Relaxed structures: RhPCl2

In a sheet of RhPCl2, one P atom in 9 was replaced by Si, As or Te. All runs used one cell of 36 atoms, in which the atoms and the in-plane lattice relaxed.

A sheet of RhPCl2, relaxed in r2SCAN:
36
Lattice="10.4495 0 0 -5.2248 9.0495 0 0 0 17.7349" pbc="T T F"
Cl 1.742 1.006 6.538
Cl 5.225 1.006 6.538
Cl 8.708 1.006 6.538
Cl 0 4.022 6.538
Cl 3.483 4.022 6.538
Cl 6.966 4.022 6.538
Cl -1.742 7.039 6.538
Cl 1.742 7.039 6.538
Cl 5.225 7.039 6.538
P 1.742 1.006 8.562
P 5.225 1.006 8.562
P 8.708 1.006 8.562
P 0 4.022 8.562
P 3.483 4.022 8.562
P 6.966 4.022 8.562
P -1.742 7.039 8.562
P 1.742 7.039 8.562
P 5.225 7.039 8.562
Rh 0 0 9.594
Rh 3.483 0 9.594
Rh 6.966 0 9.594
Rh -1.742 3.017 9.594
Rh 1.742 3.017 9.594
Rh 5.225 3.017 9.594
Rh -3.483 6.033 9.594
Rh 0 6.033 9.594
Rh 3.483 6.033 9.594
Cl 0 2.011 11.184
Cl 3.483 2.011 11.184
Cl 6.966 2.011 11.184
Cl -1.742 5.028 11.184
Cl 1.742 5.028 11.184
Cl 5.225 5.028 11.184
Cl -3.483 8.044 11.184
Cl 0 8.044 11.184
Cl 3.483 8.044 11.184

A sheet of RhPCl2, relaxed in PBEsol:
36
Lattice="10.3783 0 0 -5.1891 8.9879 0 0 0 17.7349" pbc="T T F"
Cl 1.73 0.999 6.543
Cl 5.189 0.999 6.543
Cl 8.649 0.999 6.543
Cl 0 3.995 6.543
Cl 3.459 3.995 6.543
Cl 6.919 3.995 6.543
Cl -1.73 6.991 6.543
Cl 1.73 6.991 6.543
Cl 5.189 6.991 6.543
P 1.73 0.999 8.57
P 5.189 0.999 8.57
P 8.649 0.999 8.57
P 0 3.995 8.57
P 3.459 3.995 8.57
P 6.919 3.995 8.57
P -1.73 6.991 8.57
P 1.73 6.991 8.57
P 5.189 6.991 8.57
Rh 0 0 9.6
Rh 3.459 0 9.6
Rh 6.919 0 9.6
Rh -1.73 2.996 9.6
Rh 1.73 2.996 9.6
Rh 5.189 2.996 9.6
Rh -3.459 5.992 9.6
Rh 0 5.992 9.6
Rh 3.459 5.992 9.6
Cl 0 1.997 11.165
Cl 3.459 1.997 11.165
Cl 6.919 1.997 11.165
Cl -1.73 4.993 11.165
Cl 1.73 4.993 11.165
Cl 5.189 4.993 11.165
Cl -3.459 7.989 11.165
Cl 0 7.989 11.165
Cl 3.459 7.989 11.165

A sheet of RhPCl2, relaxed in HSE06:
36
Lattice="10.4617 0 0 -5.2308 9.0601 0 0 0 17.7349" pbc="T T F"
Cl 1.744 1.007 6.558
Cl 5.231 1.007 6.558
Cl 8.718 1.007 6.558
Cl 0 4.027 6.558
Cl 3.487 4.027 6.558
Cl 6.974 4.027 6.558
Cl -1.744 7.047 6.558
Cl 1.744 7.047 6.558
Cl 5.231 7.047 6.558
P 1.744 1.007 8.573
P 5.231 1.007 8.573
P 8.718 1.007 8.573
P 0 4.027 8.573
P 3.487 4.027 8.573
P 6.974 4.027 8.573
P -1.744 7.047 8.573
P 1.744 7.047 8.573
P 5.231 7.047 8.573
Rh 0 0 9.604
Rh 3.487 0 9.604
Rh 6.974 0 9.604
Rh -1.744 3.02 9.604
Rh 1.744 3.02 9.604
Rh 5.231 3.02 9.604
Rh -3.487 6.04 9.604
Rh 0 6.04 9.604
Rh 3.487 6.04 9.604
Cl 0 2.013 11.143
Cl 3.487 2.013 11.143
Cl 6.974 2.013 11.143
Cl -1.744 5.033 11.143
Cl 1.744 5.033 11.143
Cl 5.231 5.033 11.143
Cl -3.487 8.053 11.143
Cl 0 8.053 11.143
Cl 3.487 8.053 11.143

A sheet of RhPCl2, relaxed in HSE03:
36
Lattice="10.4705 0 0 -5.2352 9.0677 0 0 0 17.7349" pbc="T T F"
Cl 1.745 1.008 6.556
Cl 5.235 1.008 6.556
Cl 8.725 1.008 6.556
Cl 0 4.03 6.556
Cl 3.49 4.03 6.556
Cl 6.98 4.03 6.556
Cl -1.745 7.053 6.556
Cl 1.745 7.053 6.556
Cl 5.235 7.053 6.556
P 1.745 1.008 8.573
P 5.235 1.008 8.573
P 8.725 1.008 8.573
P 0 4.03 8.573
P 3.49 4.03 8.573
P 6.98 4.03 8.573
P -1.745 7.053 8.573
P 1.745 7.053 8.573
P 5.235 7.053 8.573
Rh 0 0 9.604
Rh 3.49 0 9.604
Rh 6.98 0 9.604
Rh -1.745 3.023 9.604
Rh 1.745 3.023 9.604
Rh 5.235 3.023 9.604
Rh -3.49 6.045 9.604
Rh 0 6.045 9.604
Rh 3.49 6.045 9.604
Cl 0 2.015 11.144
Cl 3.49 2.015 11.144
Cl 6.98 2.015 11.144
Cl -1.745 5.038 11.144
Cl 1.745 5.038 11.144
Cl 5.235 5.038 11.144
Cl -3.49 8.06 11.144
Cl 0 8.06 11.144
Cl 3.49 8.06 11.144

Si substituting for P in a sheet of RhPCl2, 1 in 9, spin-polarized, relaxed in r2SCAN:
36
Lattice="10.4277 0 0 -5.2139 9.0307 0 0 0 17.7349" pbc="T T F"
Cl 1.738 1.003 6.295
Cl 5.226 1.006 6.549
Cl 8.678 1.006 6.549
Cl -0.008 4.022 6.549
Cl 3.484 4.022 6.549
Cl -1.735 7.012 6.549
Cl 5.211 7.012 6.549
Cl 6.952 4.014 6.555
Cl 1.738 7.024 6.552
Si 1.738 1.003 8.325
P 5.203 1.003 8.575
P 8.7 1.003 8.575
P 0.006 4.005 8.575
P 3.47 4.005 8.575
P 6.952 4.014 8.578
P -1.743 7.033 8.575
P 1.738 7.024 8.576
P 5.219 7.033 8.575
Rh 0.043 0.025 9.598
Rh 3.433 0.025 9.598
Rh 6.952 0 9.61
Rh -1.739 3.011 9.61
Rh 1.738 2.96 9.598
Rh 5.215 3.011 9.61
Rh -3.476 6.019 9.61
Rh 0 6.021 9.61
Rh 3.475 6.021 9.61
Cl 0.013 1.999 11.198
Cl 3.463 1.999 11.198
Cl 6.952 2.006 11.21
Cl -1.737 5.018 11.21
Cl 1.738 5.029 11.199
Cl 5.213 5.018 11.21
Cl -3.476 8.042 11.198
Cl 0.01 8.021 11.199
Cl 3.466 8.021 11.199

Si substituting for P in a sheet of RhPCl2, 1 in 9, spin-polarized, relaxed in PBEsol:
36
Lattice="10.3499 0 0 -5.175 8.9633 0 0 0 17.7349" pbc="T T F"
Cl 1.725 0.996 6.277
Cl 5.187 1 6.556
Cl 8.613 1 6.556
Cl -0.01 3.992 6.556
Cl 3.46 3.992 6.556
Cl 6.9 3.984 6.564
Cl -1.722 6.959 6.556
Cl 1.725 6.971 6.558
Cl 5.172 6.959 6.556
Si 1.725 0.996 8.311
P 5.162 0.995 8.583
P 8.638 0.995 8.583
P 0.007 3.973 8.583
P 3.443 3.973 8.583
P 6.9 3.984 8.588
P -1.731 6.983 8.583
P 1.725 6.971 8.583
P 5.181 6.983 8.583
Rh 0.052 0.03 9.601
Rh 3.398 0.03 9.601
Rh 6.9 0 9.617
Rh 1.725 2.927 9.601
Rh -1.725 2.988 9.62
Rh 5.175 2.988 9.62
Rh -3.45 5.976 9.62
Rh 0 5.976 9.617
Rh 3.45 5.976 9.617
Cl 0.012 1.985 11.185
Cl 3.438 1.985 11.185
Cl 6.9 1.99 11.195
Cl -1.724 4.98 11.195
Cl 1.725 4.99 11.175
Cl 5.174 4.98 11.195
Cl -3.45 7.981 11.185
Cl 0.009 7.962 11.175
Cl 3.441 7.962 11.175

As substituting for P in a sheet of RhPCl2, 1 in 9, relaxed in r2SCAN:
36
Lattice="10.4936 0 0 -5.2468 9.0877 0 0 0 17.7349" pbc="T T F"
Cl 1.749 1.01 6.341
Cl 5.256 1.005 6.549
Cl 8.735 1.005 6.549
Cl 0 4.049 6.549
Cl 3.498 4.049 6.549
Cl 6.996 4.039 6.545
Cl -1.74 7.063 6.549
Cl 5.238 7.063 6.549
Cl 1.749 7.068 6.556
As 1.749 1.01 8.502
P 5.265 1.004 8.571
P 8.726 1.004 8.571
P 6.996 4.039 8.571
P -0.004 4.058 8.571
P 3.502 4.058 8.571
P -1.735 7.055 8.571
P 1.749 7.068 8.581
P 5.233 7.055 8.571
Rh 6.996 0.002 9.607
Rh -1.747 3.028 9.596
Rh 5.245 3.028 9.596
Rh 1.749 3.1 9.605
Rh -3.498 6.061 9.596
Rh -0.001 6.058 9.607
Rh 3.499 6.058 9.607
Rh -1.688 9.052 9.605
Rh 5.186 9.052 9.605
Cl 0.003 2.018 11.158
Cl 3.495 2.018 11.158
Cl 6.996 2.023 11.177
Cl -1.752 5.047 11.177
Cl 5.25 5.047 11.177
Cl 1.749 5.058 11.217
Cl -3.498 8.081 11.158
Cl 0.008 8.073 11.217
Cl 3.49 8.073 11.217

As substituting for P in a sheet of RhPCl2, 1 in 9, relaxed in PBEsol:
36
Lattice="10.4239 0 0 -5.212 9.0274 0 0 0 17.7349" pbc="T T F"
Cl 1.737 1.003 6.347
Cl 5.222 0.998 6.554
Cl 8.677 0.998 6.554
Cl 0 4.024 6.554
Cl 3.475 4.024 6.554
Cl 6.949 4.012 6.551
Cl -1.728 7.015 6.554
Cl 1.737 7.021 6.563
Cl 5.202 7.015 6.554
As 1.737 1.003 8.512
P 5.231 0.998 8.579
P 8.668 0.998 8.579
P -0.005 4.031 8.579
P 3.48 4.031 8.579
P 6.949 4.012 8.578
P -1.723 7.007 8.579
P 1.737 7.021 8.59
P 5.198 7.007 8.579
Rh 6.949 0.001 9.614
Rh -1.735 3.008 9.601
Rh 5.21 3.008 9.601
Rh 1.737 3.082 9.613
Rh -3.475 6.021 9.601
Rh -0.001 6.018 9.614
Rh 3.476 6.018 9.614
Rh -1.674 8.991 9.613
Rh 5.149 8.991 9.613
Cl 0.004 2.004 11.136
Cl 3.471 2.004 11.136
Cl -3.475 8.029 11.136
Cl 6.949 2.011 11.155
Cl -1.742 5.013 11.155
Cl 1.737 5.027 11.201
Cl 5.216 5.013 11.155
Cl 0.01 8.018 11.201
Cl 3.464 8.018 11.201

As substituting for P in a sheet of RhPCl2, 1 in 9, relaxed in HSE06:
36
Lattice="10.5059 0 0 -5.253 9.0984 0 0 0 17.7349" pbc="T T F"
Cl 1.751 1.011 6.358
Cl 5.263 1.006 6.569
Cl 8.744 1.006 6.569
Cl 7.004 4.044 6.566
Cl -0.001 4.056 6.569
Cl 3.503 4.056 6.569
Cl -1.741 7.07 6.569
Cl 1.751 7.077 6.577
Cl 5.243 7.07 6.569
As 1.751 1.011 8.507
P 5.271 1.006 8.583
P 8.736 1.006 8.583
P 7.004 4.044 8.581
P -0.005 4.062 8.583
P 3.507 4.062 8.583
P -1.737 7.063 8.583
P 1.751 7.077 8.592
P 5.239 7.063 8.583
Rh 7.004 0.001 9.619
Rh -1.749 3.032 9.607
Rh 5.251 3.032 9.607
Rh 1.751 3.1 9.615
Rh -3.502 6.067 9.607
Rh -0.001 6.065 9.619
Rh 3.503 6.065 9.619
Rh -1.693 9.065 9.615
Rh 5.195 9.065 9.615
Cl 0.002 2.02 11.117
Cl 3.5 2.02 11.117
Cl 7.004 2.026 11.135
Cl -1.755 5.053 11.135
Cl 5.257 5.053 11.135
Cl -3.502 8.09 11.117
Cl 1.751 5.064 11.175
Cl 0.008 8.083 11.175
Cl 3.494 8.083 11.175

As substituting for P in a sheet of RhPCl2, 1 in 9, relaxed in HSE03:
36
Lattice="10.5151 0 0 -5.2576 9.1064 0 0 0 17.7349" pbc="T T F"
Cl 1.753 1.012 6.356
Cl 5.268 1.006 6.568
Cl 8.752 1.006 6.568
Cl 7.01 4.047 6.565
Cl -0.001 4.059 6.568
Cl 3.506 4.059 6.568
Cl -1.742 7.076 6.568
Cl 1.753 7.083 6.576
Cl 5.248 7.076 6.568
As 1.753 1.012 8.508
P 5.276 1.006 8.583
P 8.744 1.006 8.583
P 7.01 4.047 8.582
P -0.005 4.066 8.583
P 3.51 4.066 8.583
P -1.739 7.069 8.583
P 1.753 7.083 8.593
P 5.244 7.069 8.583
Rh 7.01 0.001 9.619
Rh -1.751 3.035 9.606
Rh 5.256 3.035 9.606
Rh 1.753 3.103 9.614
Rh -3.505 6.073 9.606
Rh -0.001 6.07 9.619
Rh 3.506 6.07 9.619
Rh -1.694 9.073 9.614
Rh 5.199 9.073 9.614
Cl 0.003 2.022 11.119
Cl 3.503 2.022 11.119
Cl 7.01 2.028 11.136
Cl -1.756 5.057 11.136
Cl 5.261 5.057 11.136
Cl -3.505 8.097 11.119
Cl 1.753 5.069 11.177
Cl 0.008 8.09 11.177
Cl 3.497 8.09 11.177

Te substituting for P in a sheet of RhPCl2, 1 in 9, spin-polarized, relaxed in r2SCAN:
36
Lattice="10.5315 0 0 -5.2658 9.1206 0 0 0 17.7349" pbc="T T F"
Cl 1.755 1.013 5.644
Cl 5.281 1.009 6.583
Cl 8.761 1.009 6.583
Cl -0.003 4.069 6.583
Cl 3.514 4.069 6.583
Cl 7.021 4.054 6.578
Cl -1.744 7.083 6.583
Cl 1.755 7.094 6.604
Cl 5.254 7.083 6.583
Te 1.755 1.013 8.216
P 5.306 1.006 8.604
P 8.736 1.006 8.604
P -0.014 4.092 8.604
P 3.524 4.092 8.604
P 7.021 4.054 8.602
P -1.729 7.063 8.604
P 1.755 7.094 8.627
P 5.239 7.063 8.604
Rh 7.021 0.002 9.649
Rh -1.755 3.04 9.622
Rh 5.266 3.04 9.622
Rh 1.755 3.138 9.619
Rh -3.51 6.08 9.622
Rh -0.002 6.079 9.649
Rh 3.512 6.079 9.649
Rh -1.671 9.072 9.619
Rh 5.181 9.072 9.619
Cl 0.015 2.018 11.148
Cl 3.496 2.018 11.148
Cl -3.51 8.124 11.148
Cl 7.021 2.033 11.2
Cl -1.761 5.064 11.2
Cl 5.271 5.064 11.2
Cl 1.755 5.071 11.263
Cl 0.004 8.105 11.263
Cl 3.507 8.105 11.263

Te substituting for P in a sheet of RhPCl2, 1 in 9, spin-polarized, relaxed in HSE06:
36
Lattice="10.5385 0 0 -5.2693 9.1266 0 0 0 17.7349" pbc="T T F"
Cl 1.756 1.014 5.627
Cl 5.284 1.008 6.605
Cl 8.767 1.008 6.605
Cl -0.003 4.072 6.605
Cl 3.515 4.072 6.605
Cl 7.026 4.056 6.6
Cl -1.744 7.088 6.605
Cl 1.756 7.098 6.623
Cl 5.257 7.088 6.605
Te 1.756 1.014 8.214
P 5.307 1.007 8.616
P 8.744 1.007 8.616
P -0.013 4.093 8.616
P 3.526 4.093 8.616
P 7.026 4.056 8.615
P -1.732 7.069 8.616
P 1.756 7.098 8.637
P 5.245 7.069 8.616
Rh -1.757 3.042 9.636
Rh 5.269 3.042 9.636
Rh 1.756 3.133 9.631
Rh -3.513 6.084 9.636
Rh -1.678 9.081 9.631
Rh 5.191 9.081 9.631
Rh 7.026 0.001 9.661
Rh -0.001 6.084 9.661
Rh 3.514 6.084 9.661
Cl 0.014 2.02 11.11
Cl 3.499 2.02 11.11
Cl -3.513 8.128 11.11
Cl 7.026 2.034 11.161
Cl -1.762 5.067 11.161
Cl 1.756 5.07 11.219
Cl 5.275 5.067 11.161
Cl 0 8.113 11.219
Cl 3.513 8.113 11.219

Te substituting for P in a sheet of RhPCl2, 1 in 9, spin-polarized, relaxed in HSE03:
36
Lattice="10.5493 0 0 -5.2746 9.1359 0 0 0 17.7349" pbc="T T F"
Cl 1.758 1.015 5.636
Cl 5.291 1.009 6.603
Cl 8.775 1.009 6.603
Cl -0.003 4.077 6.603
Cl 3.519 4.077 6.603
Cl 7.033 4.06 6.599
Cl -1.745 7.095 6.603
Cl 1.758 7.106 6.622
Cl 5.262 7.095 6.603
Te 1.758 1.015 8.216
P 5.313 1.008 8.616
P 8.752 1.008 8.616
P -0.013 4.097 8.616
P 3.53 4.097 8.616
P 7.033 4.06 8.614
P -1.733 7.076 8.616
P 1.758 7.106 8.637
P 5.249 7.076 8.616
Rh -1.759 3.045 9.635
Rh 5.275 3.045 9.635
Rh 1.758 3.138 9.63
Rh -3.516 6.09 9.635
Rh -1.678 9.09 9.63
Rh 5.195 9.09 9.63
Rh 7.033 0.002 9.66
Rh -0.001 6.09 9.66
Rh 3.518 6.09 9.66
Cl 0.014 2.022 11.11
Cl 3.502 2.022 11.11
Cl -3.516 8.137 11.11
Cl 7.033 2.037 11.162
Cl -1.764 5.072 11.162
Cl 1.758 5.077 11.221
Cl 5.28 5.072 11.162
Cl 0.001 8.12 11.221
Cl 3.515 8.12 11.221
